Relaxed structures: GeSi2N4

Shear strain was applied to GeSi2N4 between [010] and [100]. The strain is the decrease of the right angle between them, in hundredths of a radian. Indices refer to the conventional cell of the ordered crystal (Pm). On the hexagonal axes of the simpler crystal in which Si and Ge aren't told apart, [010] is of the type <0001> and [100] is of the type <11-20>. Only the atoms relaxed in the strained cells.

GeSi2N4 (Pm), +1.5% shear strain between [010] and [100], relaxed in PBE (VASP):
14
Lattice="0.0585 7.8035 -0.0001 2.9856 0.0224 0 -0.0291 -3.8829 -6.7804" pbc="T T T"
N 1.467 -1.44 -6.659
Ge 2.959 -1.346 -5.627
Si 0.02 1.637 -5.231
N 1.508 2.451 -4.793
N 0.008 0.065 -4.474
N 3.005 5.015 -4.511
Ge 1.518 4.124 -4.005
Si 0.006 -0.208 -2.74
N 1.501 -1.023 -2.22
N 1.522 3.909 -2.178
N 0.013 1.419 -2.051
Si 1.502 2.269 -1.597
Si 1.546 5.343 -1.17
N 0.053 5.354 -0.208

GeSi2N4 (Pm), +3% shear strain between [010] and [100], relaxed in PBE (VASP):
14
Lattice="0.117 7.8035 -0.0001 2.9856 0.0448 0 -0.0582 -3.8829 -6.7804" pbc="T T T"
N 1.441 -1.431 -6.66
Ge 2.932 -1.324 -5.627
Si 0.039 1.637 -5.23
N 1.523 2.461 -4.791
N 0.016 0.064 -4.475
N 3.024 5.037 -4.512
Ge 1.543 4.135 -4.005
Si 0.012 -0.207 -2.74
N 1.51 -1.011 -2.22
N 1.552 3.921 -2.178
N 0.025 1.419 -2.052
Si 1.51 2.281 -1.597
Si 1.6 5.355 -1.169
N 0.105 5.355 -0.207

GeSi2N4 (Pm), +4.5% shear strain between [010] and [100], relaxed in PBE (VASP):
14
Lattice="0.1756 7.8035 -0.0001 2.9856 0.0672 0 -0.0874 -3.8829 -6.7804" pbc="T T T"
N 1.415 -1.422 -6.661
Ge 2.905 -1.303 -5.628
Si 0.059 1.636 -5.229
N 1.537 2.471 -4.789
N 0.024 0.061 -4.475
N 3.044 5.058 -4.514
Ge 1.567 4.146 -4.005
Si 0.018 -0.207 -2.74
N 1.519 -0.999 -2.219
N 1.581 3.934 -2.177
N 0.038 1.421 -2.054
Si 1.519 2.293 -1.598
Si 1.653 5.368 -1.168
N 0.158 5.357 -0.206
